Relaxed structures: Pt6PdAl

One point defect at a time was put into Pt6PdAl: Al vacancy; Pt-on-Al antisite. The perfect cell has 32 atoms. Its lattice was held, and the atoms relaxed.

Pt6PdAl (P4/mmm), relaxed in MS-B86bl (VASP):
{"group": "P4/mmm", "cell": {"a": 3.885, "c": 7.775}, "sites": [["Al", "1b", 0, 0, 0.5], ["Pd", "1a", 0, 0, 0], ["Pt", "1c", 0.5, 0.5, 0], ["Pt", "1d", 0.5, 0.5, 0.5], ["Pt", "4i", 0, 0.5, 0.2566]]}

A neutral Al vacancy in Pt6PdAl (P4/mmm), 32-atom cell, relaxed in r2SCAN (our DFT code):
{"group": "I4/mmm", "cell": {"a": 7.829, "c": 15.605}, "sites": [["Al", "2a", 0, 0, 0], ["Al", "4c", 0, 0.5, 0], ["Pd", "4d", 0, 0.5, 0.25], ["Pd", "4e", 0, 0, 0.2499], ["Pt", "8f", 0.25, 0.25, 0.25], ["Pt", "8h", 0.2459, 0.2459, 0.5], ["Pt", "16n", 0, 0.2476, 0.3792], ["Pt", "16n", 0, 0.2512, 0.1202]]}

A neutral Al vacancy in Pt6PdAl (P4/mmm), 32-atom cell, relaxed in PBEsol (our DFT code):
{"group": "I4/mmm", "cell": {"a": 7.785, "c": 15.537}, "sites": [["Al", "2a", 0, 0, 0], ["Al", "4c", 0, 0.5, 0], ["Pd", "4d", 0, 0.5, 0.25], ["Pd", "4e", 0, 0, 0.2499], ["Pt", "8f", 0.25, 0.25, 0.25], ["Pt", "8h", 0.2461, 0.2461, 0.5], ["Pt", "16n", 0, 0.2474, 0.3787], ["Pt", "16n", 0, 0.2513, 0.1209]]}

A neutral Al vacancy in Pt6PdAl (P4/mmm), 32-atom cell, relaxed in MS-B86bl (VASP):
{"group": "I4/mmm", "cell": {"a": 7.77, "c": 15.55}, "sites": [["Al", "2a", 0, 0, 0], ["Al", "4c", 0, 0.5, 0], ["Pd", "4d", 0, 0.5, 0.25], ["Pd", "4e", 0, 0, 0.25], ["Pt", "8f", 0.25, 0.25, 0.25], ["Pt", "8h", 0.2462, 0.2462, 0.5], ["Pt", "16n", 0, 0.2473, 0.379], ["Pt", "16n", 0, 0.2513, 0.1208]]}

A neutral Pt-on-Al antisite in Pt6PdAl (P4/mmm), 32-atom cell, relaxed in r2SCAN (our DFT code):
{"group": "I4/mmm", "cell": {"a": 7.829, "c": 15.605}, "sites": [["Al", "2a", 0, 0, 0], ["Al", "4c", 0, 0.5, 0], ["Pd", "4d", 0, 0.5, 0.25], ["Pd", "4e", 0, 0, 0.2521], ["Pt", "2b", 0, 0, 0.5], ["Pt", "8f", 0.25, 0.25, 0.25], ["Pt", "8h", 0.2456, 0.2456, 0], ["Pt", "16n", 0, 0.2483, 0.1223], ["Pt", "16n", 0, 0.2544, 0.3783]]}

A neutral Pt-on-Al antisite in Pt6PdAl (P4/mmm), 32-atom cell, relaxed in PBEsol (our DFT code):
{"group": "I4/mmm", "cell": {"a": 7.785, "c": 15.537}, "sites": [["Al", "2a", 0, 0, 0], ["Al", "4c", 0, 0.5, 0], ["Pd", "4d", 0, 0.5, 0.25], ["Pd", "4e", 0, 0, 0.2517], ["Pt", "2b", 0, 0, 0.5], ["Pt", "8f", 0.25, 0.25, 0.25], ["Pt", "8h", 0.246, 0.246, 0], ["Pt", "16n", 0, 0.2486, 0.1227], ["Pt", "16n", 0, 0.2537, 0.3778]]}

A neutral Pt-on-Al antisite in Pt6PdAl (P4/mmm), 32-atom cell, relaxed in MS-B86bl (VASP):
{"group": "I4/mmm", "cell": {"a": 7.77, "c": 15.55}, "sites": [["Al", "2a", 0, 0, 0], ["Al", "4c", 0, 0.5, 0], ["Pd", "4d", 0, 0.5, 0.25], ["Pd", "4e", 0, 0, 0.2518], ["Pt", "2b", 0, 0, 0.5], ["Pt", "8f", 0.25, 0.25, 0.25], ["Pt", "8h", 0.2458, 0.2458, 0], ["Pt", "16n", 0, 0.2486, 0.1226], ["Pt", "16n", 0, 0.2534, 0.3781]]}
